Relaxed structures: Co3Sn2S2

In Co3Sn2S2, one Sn atom in 8 (8-fold site) was replaced by In, Sb or Bi. All runs used one cell of 28 atoms, in which the atoms and the lattice relaxed.

In substituting for Sn (8-fold site) in Co3Sn2S2 (R-3m), 1 in 8, spin-polarized, relaxed in PBEsol (VASP):
{"group": "R-3m", "cell": {"a": 10.58, "c": 12.995}, "sites": [["Co", "18g", 0, 0.2522, 0.5], ["Co", "18h", 0.0832, 0.1663, 0.1654], ["In", "3b", 0, 0, 0.5], ["S", "6c", 0, 0, 0.2805], ["S", "18h", 0.0014, 0.5007, 0.2813], ["Sn", "3a", 0, 0, 0], ["Sn", "9d", 0, 0.5, 0.5], ["Sn", "9e", 0, 0.5, 0]]}

Sb substituting for Sn (8-fold site) in Co3Sn2S2 (R-3m), 1 in 8, spin-polarized, relaxed in PBEsol (VASP):
{"group": "R-3m", "cell": {"a": 10.593, "c": 12.953}, "sites": [["Co", "18g", 0, 0.2496, 0.5], ["Co", "18h", 0.0833, 0.1666, 0.1678], ["S", "6c", 0, 0, 0.283], ["S", "18h", 0.0009, 0.5005, 0.7181], ["Sb", "3b", 0, 0, 0.5], ["Sn", "3a", 0, 0, 0], ["Sn", "9d", 0, 0.5, 0.5], ["Sn", "9e", 0, 0.5, 0]]}

Bi substituting for Sn (8-fold site) in Co3Sn2S2 (R-3m), 1 in 8, spin-polarized, relaxed in PBEsol (VASP):
{"group": "R-3m", "cell": {"a": 10.658, "c": 12.958}, "sites": [["Bi", "3b", 0, 0, 0.5], ["Co", "18g", 0, 0.2557, 0.5], ["Co", "18h", 0.0827, 0.1655, 0.1668], ["S", "6c", 0, 0, 0.2814], ["S", "18h", 0.0007, 0.5003, 0.7189], ["Sn", "3a", 0, 0, 0], ["Sn", "9d", 0, 0.5, 0.5], ["Sn", "9e", 0, 0.5, 0]]}
